Relaxed structures: Hf3Te

In Hf3Te, a fraction x of the Te atoms was replaced by S. Every composition used one cell of 16 atoms with 4 of these sites, and the atoms and the lattice relaxed.

Hf3Te (I-4), relaxed in r2SCAN (our DFT code):
{"group": "I-4", "cell": {"a": 11.217, "c": 5.595}, "sites": [["Hf", "8g", 0.0175, 0.1432, 0.7712], ["Hf", "8g", 0.0831, 0.6026, 0.9553], ["Hf", "8g", 0.1878, 0.7171, 0.5139], ["Te", "8g", 0.0306, 0.2119, 0.2726]]}

Hf3Te (I-4), relaxed in PBEsol (our DFT code):
{"group": "I-4", "cell": {"a": 11.111, "c": 5.557}, "sites": [["Hf", "8g", 0.0167, 0.1437, 0.7721], ["Hf", "8g", 0.083, 0.6029, 0.9557], ["Hf", "8g", 0.1894, 0.7169, 0.515], ["Te", "8g", 0.029, 0.212, 0.2728]]}

Hf3Te (I-4), relaxed in optPBE-vdW (VASP):
{"group": "I-4", "cell": {"a": 11.272, "c": 5.647}, "sites": [["Hf", "8g", 0.0165, 0.1445, 0.7734], ["Hf", "8g", 0.0828, 0.6027, 0.9527], ["Hf", "8g", 0.1891, 0.7166, 0.5167], ["Te", "8g", 0.0291, 0.2121, 0.2735]]}

Hf12Te3S (P1), relaxed in PBEsol (our DFT code):
16
Lattice="-5.4655 5.5833 2.6965 5.4996 -5.5701 2.7381 5.4411 5.5453 -2.6703" pbc="T T T"
Hf 5.874 4.063 -1.36
Te 3.189 5.173 -1.217
Hf 6.573 0.913 -0.173
Hf 3.343 2.319 -0.02
Hf 2.348 7.632 0.067
Hf 0.882 4.425 0.253
Hf -0.05 1.545 1.222
Te 5.688 3.166 1.346
S 2.31 0.425 1.525
Hf 3.924 5.411 1.488
Hf 2.124 3.111 2.641
Hf -1.251 4.699 2.575
Hf 3.093 -2.023 2.755
Hf 4.456 1.029 2.935
Te -0.307 2.391 3.931
Hf 1.606 0.187 4.146

Hf12Te3S (P1), relaxed in optPBE-vdW (VASP):
16
Lattice="-5.5396 5.666 2.7153 5.5795 -5.6668 2.7974 5.5235 5.6499 -2.7179" pbc="T T T"
Hf 5.981 4.142 -1.359
Te 3.24 5.257 -1.247
Hf 6.66 0.938 -0.185
Hf 3.399 2.356 -0.042
Hf 2.387 7.767 0.054
Hf 0.901 4.501 0.261
Hf -0.049 1.568 1.216
Te 5.745 3.212 1.389
Hf 3.983 5.525 1.497
S 2.348 0.458 1.552
Hf -1.259 4.77 2.581
Hf 2.163 3.159 2.653
Hf 3.143 -2.075 2.814
Hf 4.526 1.027 2.999
Te -0.296 2.428 3.969
Hf 1.635 0.162 4.207

Hf12Te3S (P1), relaxed in HSE06 (our DFT code):
16
Lattice="-5.534 5.6425 2.6961 5.5724 -5.642 2.7719 5.5131 5.6204 -2.6961" pbc="T T T"
Hf 5.952 4.128 -1.352
Te 3.232 5.225 -1.24
Hf 6.643 0.926 -0.176
Hf 3.419 2.36 -0.011
Hf 2.388 7.707 0.044
Hf 0.899 4.478 0.235
Hf -0.055 1.555 1.218
Te 5.781 3.198 1.365
S 2.34 0.483 1.547
Hf 3.994 5.473 1.475
Hf -1.245 4.732 2.558
Hf 2.126 3.149 2.661
Hf 3.129 -2.062 2.777
Hf 4.515 1.036 2.965
Te -0.326 2.403 3.942
Hf 1.62 0.176 4.168

Hf6TeS (I222), relaxed in PBEsol (our DFT code):
{"group": "I222", "cell": {"a": 5.296, "b": 10.482, "c": 11.488}, "sites": [["Hf", "4g", 0, 0.1394, 0], ["Hf", "4j", 0, 0.5, 0.3642], ["Hf", "8k", 0.2187, 0.3949, 0.0862], ["Hf", "8k", 0.2387, 0.2154, 0.312], ["S", "4h", 0, 0.2968, 0.5], ["Te", "4i", 0, 0, 0.2191]]}

Hf6TeS (I222), relaxed in optPBE-vdW (VASP):
{"group": "I222", "cell": {"a": 5.371, "b": 10.656, "c": 11.657}, "sites": [["Hf", "4h", 0, 0.3605, 0.5], ["Hf", "4i", 0, 0, 0.1358], ["Hf", "8k", 0.2154, 0.1049, 0.4137], ["Hf", "8k", 0.239, 0.2848, 0.1882], ["S", "4g", 0, 0.2037, 0], ["Te", "4j", 0, 0.5, 0.2806]]}

Hf6TeS (I222), relaxed in HSE06 (our DFT code):
{"group": "I222", "cell": {"a": 5.347, "b": 10.621, "c": 11.59}, "sites": [["Hf", "4h", 0, 0.3616, 0.5], ["Hf", "4i", 0, 0, 0.1354], ["Hf", "8k", 0.2162, 0.1051, 0.4133], ["Hf", "8k", 0.2368, 0.2854, 0.1882], ["S", "4g", 0, 0.2045, 0], ["Te", "4j", 0, 0.5, 0.2809]]}

Hf12TeS3 (P1), relaxed in PBEsol (our DFT code):
16
Lattice="-5.4265 5.3204 2.6496 5.4184 -5.296 2.5841 5.4988 5.3684 -2.6022" pbc="T T T"
Hf 5.853 3.912 -1.316
Te 3.187 5.012 -1.188
Hf 6.51 1.03 -0.184
Hf 2.366 7.42 -0.012
Hf 3.475 2.3 0.064
Hf 0.865 4.181 0.155
Hf -0.092 1.492 1.186
S 5.752 3.12 1.258
Hf 4.092 5.177 1.423
S 2.317 0.422 1.456
Hf 3.141 -1.921 2.528
Hf -1.113 4.423 2.514
Hf 1.937 2.988 2.644
Hf 4.478 1.172 2.734
S -0.402 2.231 3.777
Hf 1.557 0.184 4.013

Hf12TeS3 (P1), relaxed in optPBE-vdW (VASP):
16
Lattice="-5.5676 5.3169 2.6633 5.5729 -5.2876 2.6154 5.7383 5.4584 -2.6057" pbc="T T T"
Hf 6.119 3.992 -1.193
Te 3.376 5.068 -1.216
Hf 6.735 1.111 -0.209
Hf 2.333 7.543 -0.17
Hf 3.57 2.306 0.059
Hf 0.986 4.27 0.164
Hf -0.095 1.504 1.283
S 5.676 3.19 1.398
Hf 4.284 5.484 1.405
S 2.38 0.471 1.52
Hf 3.361 -1.945 2.431
Hf -1.051 4.379 2.463
Hf 2.077 3.037 2.652
Hf 4.625 1.162 2.789
S -0.082 2.293 3.939
Hf 1.654 0.037 4.069

Hf12TeS3 (P1), relaxed in HSE06 (our DFT code):
16
Lattice="-5.5005 5.4043 2.6759 5.4934 -5.3751 2.6031 5.5607 5.4352 -2.619" pbc="T T T"
Hf 5.915 3.972 -1.324
Te 3.218 5.072 -1.2
Hf 6.584 1.032 -0.187
Hf 2.386 7.496 -0.006
Hf 3.523 2.34 0.07
Hf 0.882 4.259 0.171
Hf -0.093 1.509 1.2
S 5.832 3.143 1.265
Hf 4.144 5.248 1.43
S 2.347 0.467 1.491
Hf 3.178 -1.935 2.546
Hf -1.122 4.476 2.51
Hf 1.963 3.024 2.678
Hf 4.534 1.17 2.781
S -0.444 2.275 3.806
Hf 1.582 0.168 4.05

Hf3S (I-4), relaxed in PBEsol (our DFT code):
{"group": "I-4", "cell": {"a": 10.634, "c": 5.15}, "sites": [["Hf", "8g", 0.0204, 0.1373, 0.7689], ["Hf", "8g", 0.0868, 0.6049, 0.9777], ["Hf", "8g", 0.1813, 0.7155, 0.4871], ["S", "8g", 0.0363, 0.2101, 0.2748]]}

Hf3S (I-4), relaxed in optPBE-vdW (VASP):
{"group": "I-4", "cell": {"a": 10.815, "c": 5.219}, "sites": [["Hf", "8g", 0.0196, 0.1374, 0.7695], ["Hf", "8g", 0.0868, 0.6042, 0.9745], ["Hf", "8g", 0.1812, 0.7153, 0.4872], ["S", "8g", 0.0363, 0.2108, 0.275]]}

Hf3S (I-4), relaxed in HSE06 (our DFT code):
{"group": "I-4", "cell": {"a": 10.785, "c": 5.198}, "sites": [["Hf", "8g", 0.0193, 0.1367, 0.7689], ["Hf", "8g", 0.0869, 0.6036, 0.9743], ["Hf", "8g", 0.1807, 0.7162, 0.4872], ["S", "8g", 0.0386, 0.2115, 0.2768]]}
